Monoclinic Ta3GeSi5 from first principles

Ta3GeSi5 was built from W3GeSi5 (Cm; itself made from WSi2 by substitution) by replacing W by Ta.

Quantum ESPRESSO relaxed the cell in PBE, with GBRV 1.5 ultrasoft PBE pseudopotentials, cutoffs of 50 Ry for the orbitals and 400 Ry for the density, and Gaussian smearing of 0.1 eV. A copy was also relaxed with the machine-learned potential PET-OMat-S and AM05 (VASP).

Computing times, on virtual CPUs of a shared server
Method | k-points | One run
PBE (Quantum ESPRESSO) | 11×11×4 | 5.9 min on 8 CPUs
AM05 (VASP) | 11×11×4 | not given
TPSS (VASP) | 11×11×4 | not given
PET-OMat-S | n/a | under 1 s on 1 CPU
One run is the wall time to compute the 9-atom cell from scratch, at fixed geometry with those k-points, plus any analysis of its bands, orbitals and charges, which differs between methods.

The density of states is a broadened average over interpolated bands, and can be 20% or more from the value at the Fermi level itself.

Formation energy (eV/atom): PBE gives −0.354, PET-OMat-S gives −0.346, AM05 gives −0.504
Volume per atom (Å³): PBE gives 15.02, PET-OMat-S gives 15.04, AM05 gives 14.54
Bulk modulus (GPa): PET-OMat-S gives 168
Density of states at E_F (states/eV per atom): PBE gives 0.28, AM05 gives 0.27

It has no band gap in PBE, and the states at the Fermi level are mainly Ta d.

At 0 K, PET-OMat-S finds no imaginary vibration in a supercell of 36 atoms.

{"space_group": "Cm (No. 8)", "abc_angstrom": [8.898, 3.3, 9.911], "angles": [90, 111.77, 90], "sites": [["Si", "2a", 0.332, 0, 0.1114], ["Si", "2a", 0.6695, 0, 0.2242], ["Si", "2a", 0.3323, 0, 0.4432], ["Si", "2a", 0.6656, 0, 0.5502], ["Si", "2a", 0.6667, 0, 0.8933], ["Ge", "2a", 0.3318, 0, 0.7773], ["Ta", "2a", 0.0016, 0, 0.0044], ["Ta", "2a", 0.9997, 0, 0.3324], ["Ta", "2a", 0.0008, 0, 0.6638]]}